Relaxed structures: Ga3NPAs

Biaxial strain was applied to Ga3NPAs in the (11-20) plane. Positive strain is tensile. Indices refer to the conventional cell of the ordered crystal (P3m1). The atoms and the rest of the lattice relaxed, so that the only stress is the imposed one.

Ga3NPAs (P3m1), +1.2% biaxial strain in the (11-20) plane, relaxed in PBEsol (VASP):
{"group": "Cm", "cell": {"a": 6.459, "b": 3.652, "c": 9.238, "beta": 90.0}, "sites": [["As", "2a", 0.1676, 0.5, 0.9007], ["Ga", "2a", 0.1693, 0.5, 0.6323], ["Ga", "2a", 0.3325, 0, 0.3634], ["Ga", "2a", 0.4978, 0.5, 0.0123], ["N", "2a", 0.3314, 0, 0.5758], ["P", "2a", 0.0015, 0, 0.2655]]}

Ga3NPAs (P3m1), +2.4% biaxial strain in the (11-20) plane, relaxed in PBEsol (VASP):
{"group": "Cm", "cell": {"a": 6.536, "b": 3.619, "c": 9.347, "beta": 90.0}, "sites": [["As", "2a", 0.1688, 0.5, 0.9009], ["Ga", "2a", 0.1739, 0.5, 0.6325], ["Ga", "2a", 0.3309, 0, 0.3637], ["Ga", "2a", 0.4957, 0.5, 0.0131], ["N", "2a", 0.3286, 0, 0.5745], ["P", "2a", 0.0021, 0, 0.2654]]}

Ga3NPAs (P3m1), +3.6% biaxial strain in the (11-20) plane, relaxed in PBEsol (VASP):
{"group": "Cm", "cell": {"a": 6.612, "b": 3.588, "c": 9.457, "beta": 90.0}, "sites": [["As", "2a", 0.1705, 0.5, 0.9012], ["Ga", "2a", 0.1806, 0.5, 0.6328], ["Ga", "2a", 0.3284, 0, 0.3638], ["Ga", "2a", 0.4942, 0.5, 0.0139], ["N", "2a", 0.3246, 0, 0.573], ["P", "2a", 0.0018, 0, 0.2653]]}

Ga3NPAs (P3m1), +3.6% biaxial strain in the (11-20) plane, other dimensions held, relaxed in PBEsol (VASP):
{"group": "Cm", "cell": {"a": 6.612, "b": 3.685, "c": 9.457, "beta": 90.0}, "sites": [["As", "2a", 0.1691, 0.5, 0.9024], ["Ga", "2a", 0.1765, 0.5, 0.6326], ["Ga", "2a", 0.3299, 0, 0.3632], ["Ga", "2a", 0.4971, 0.5, 0.0129], ["N", "2a", 0.3271, 0, 0.5729], ["P", "2a", 0.0003, 0, 0.266]]}
